Computed properties of CaLa2HfO6 (P21/c)

This crystal was built from CaLa2TiO6 (P21/c; itself made from MgLa2TiO6 by substitution) by replacing Ti by Hf.

PBEsol: plane-wave DFT (VASP), gave the structure
MACE-MPA-0: machine-learned potential, relaxed for itself
r2SCAN+rVV10: meta-GGA DFT (VASP), at the PBEsol geometry

Computing times, on virtual CPUs of a shared server
Method | k-points | One run
PBEsol (VASP) | 7×6×4 | 5 min on 16 CPUs
r2SCAN+rVV10 (VASP) | 7×6×4 | 11 min on 16 CPUs
MACE-MPA-0 | n/a | under 1 s on 1 CPU
One run is the wall time to compute the 20-atom cell from scratch, at fixed geometry with those k-points, plus any analysis of its bands, orbitals and charges, which differs between methods.

Method | Band gap (eV) | Formation energy (eV/atom) | Volume per atom (Å³) | Bulk modulus (GPa)
PBEsol | 4.44 | −3.527 | 14.18 | n/a
MACE-MPA-0 | n/a | −3.590 | 14.68 | 131
r2SCAN+rVV10 | 5.06 | n/a | n/a | n/a

In PBEsol the valence edge is mainly O p; the conduction edge is mainly La f and Hf d.

At 0 K, MACE-MPA-0 finds no imaginary vibration in a supercell of 80 atoms.

The crystal is monoclinic (P21/c). Its primitive cell in extended XYZ format, in Å:
20
Lattice="0 -3.2867 4.7078 5.9632 0 0 0 10.0929 0.011" pbc="T T T"
O 3.31 4.593 4.042
O 0.328 7.259 0.682
O 2.653 2.213 0.677
O 5.635 -0.453 4.036
O 1.711 -0.558 1.842
O 4.693 2.318 2.871
O 4.252 7.364 2.877
O 1.27 4.488 1.848
O 1.097 7.092 3.46
O 4.079 4.76 1.265
O 4.866 -0.286 1.259
O 1.884 2.046 3.454
Ca 2.982 0 0
Ca 0 5.046 0.006
Hf 0 -1.643 2.354
Hf 2.982 3.403 2.359
La 2.669 6.671 1.247
La 5.651 5.182 3.478
La 3.294 0.135 3.472
La 0.312 1.624 1.241

Ca has 6 O at 2.28 to 2.34 Å; La has 8 O at 2.35 to 3.08 Å; Hf has 6 O at 2.06 to 2.09 Å.